Orthorhombic Ru5Ga from first principles

This crystal was built from Fe5Ga (Cmmm) by replacing Fe by Ru.

Method
We optimised the atoms and lattice with plane-wave PBEsol in our DFT code, keeping the symmetry. For comparison we relaxed it with the hybrid HSE06 (our DFT code), the machine-learned potential MACE-MPA-0 and N12 (VASP).

Computing times, on virtual CPUs of a shared AMD EPYC server
Method | k-points | One run
PBEsol (our DFT code) | 9×9×12 | 45 s on 1 CPU
N12 (VASP) | 9×9×12 | not given
r2SCAN (our DFT code) | 9×9×12 | 37 s on 1 CPU
HSE06 (our DFT code) | 7×7×10 | 38 s on 6 CPUs
MACE-MPA-0 | n/a | under 1 s on 1 CPU
PBEsol+DMFT (w2dynamics) | 10×10×10 | not given
One run is the wall time to compute the 6-atom cell from scratch, at fixed geometry with those k-points, plus any analysis of its bands, orbitals and charges, which differs between methods. DMFT's k-points and times are for primitive cells, which can have fewer atoms, and one run covers its bands and all the iterations of its loop.

The cell's proportions changed by 33% as it relaxed. HSE06 tends to make a metal's bands too wide and its moments too large, so a GGA is often nearer to measurement. N12 is a nonseparable gradient functional of the Minnesota family, fitted to molecules and solids. The density of states is a broadened average over interpolated bands, and can be 20% or more from the value at the Fermi level itself.

Structure
data_Ru5Ga
_symmetry_space_group_name_H-M 'Cmmm'
_symmetry_Int_Tables_number 65
_cell_length_a 3.746
_cell_length_b 11.535
_cell_length_c 3.769
_cell_angle_alpha 90
_cell_angle_beta 90
_cell_angle_gamma 90
loop_
_atom_site_label
_atom_site_fract_x
_atom_site_fract_y
_atom_site_fract_z
Ru1 0 0 0
Ru2 0 0.3301 0
Ru3 0 0.1751 0.5
Ga1 0 0.5 0.5

Stability
At 0 K, PBEsol finds no imaginary vibration at the zone centre. In PBEsol it is unstable against its elements.

Properties
Property | PBEsol | HSE06 | MACE-MPA-0 | N12
Formation energy (eV/atom) | 0.061 | 0.043 | 0.030 | 0.008
Volume per atom (Å³) | 13.57 | 13.56 | 14.17 | 13.65
Bulk modulus (GPa) | 279 | n/a | 240 | n/a
Density of states at E_F (states/eV per atom) | 1.22 | 0.88 | n/a | 1.27
Shear modulus (GPa) | 105 | n/a | 105 | n/a
Debye temperature from elasticity (K) | 420 | n/a | 420 | n/a
Highest phonon at Γ (cm⁻¹) | 246 | 259 | 191 | n/a

It has no band gap in PBEsol, and the states at the Fermi level are mainly Ru d. It has none in HSE06 either. Dynamical mean-field theory (PBEsol+DMFT in w2dynamics; U = 4.7 eV and J = 0.62 eV on Ru d) describes the paramagnet at 600 K. Such results depend on U and J. The paramagnet is a Fermi liquid. It has a mass enhancement of 1.3 and no large unscreened d moment.